Computed properties of NiCuGa2 (I-4m2)

NiCuGa2 was modelled from CoCuAl2 (Imm2) by replacing Al by Ga, then replacing Co by Ni.

Structure relaxed by r2SCAN in our DFT code. Also run on that structure: RPA@r2SCAN (VASP). Relaxed separately: the hybrid HSE06 (our DFT code) and PBEsol (our DFT code).

Computing times, on virtual CPUs of a shared AMD EPYC server
Method | k-points | One run
r2SCAN (our DFT code) | 10×10×10 | 50 s on 1 CPU
PBEsol (our DFT code) | 10×10×10 | 36 s on 1 CPU
SCAN (VASP) | 10×10×10 | not given
SCAN+rVV10 (VASP) | 10×10×10 | not given
HSE06 (our DFT code) | 8×8×8 | 75 s on 2 CPUs
RPA@r2SCAN (VASP) | n/a | not given
One run is the wall time to compute the 4-atom cell from scratch, at fixed geometry with those k-points, plus any analysis of its bands, orbitals and charges, which differs between methods. The RPA's time for a cell covers about twenty starts of its program, on the primitive cell and several k-meshes, which count as one run.

The properties listed below are for a state with no moment on Ni. The RPA's numerical error is about 5 meV per atom in a crystal with a clear gap and 15 in one without, or at times three times that, so it doesn't resolve smaller differences. Its formation energies count from magnetic elements whose own energies can be 0.1 to 0.2 eV per atom off. HSE06 tends to make a metal's bands too wide and its moments too large, so a GGA is often nearer to measurement. The density of states is a broadened average over interpolated bands, and can be 20% or more from the value at the Fermi level itself.

The crystal is tetragonal (I-4m2). Its primitive cell in POSCAR format:
NiCuGa2
1.0
-3.6071 0 0
0 3.6071 0
1.8036 -1.8036 -3.8571
Ga Ni Cu
2 1 1
Direct
0.5018 0.5018 0.0036
0.2518 0.7518 0.5036
0.0018 0.0018 0.0036
0.7518 0.2518 0.5036

Formation energy (eV/atom): r2SCAN gives −0.173, HSE06 gives −0.227, PBEsol gives −0.219, RPA@r2SCAN gives −0.205
Volume per atom (Å³): r2SCAN gives 12.55, HSE06 gives 12.76, PBEsol gives 12.46
Bulk modulus (GPa): HSE06 gives 133, PBEsol gives 145
Density of states at E_F (states/eV per atom): r2SCAN gives 0.32, HSE06 gives 0.26, PBEsol gives 0.36
Shear modulus (GPa): HSE06 gives 41, PBEsol gives 45
Debye temperature from elasticity (K): HSE06 gives 313, PBEsol gives 329
Highest phonon at Γ (cm⁻¹): r2SCAN gives 233, HSE06 gives 227, PBEsol gives 233

It has no band gap in r2SCAN, and the states at the Fermi level are mainly Ga p and Ni d. It has none in HSE06 either.

At 0 K, r2SCAN finds no imaginary vibration at the zone centre.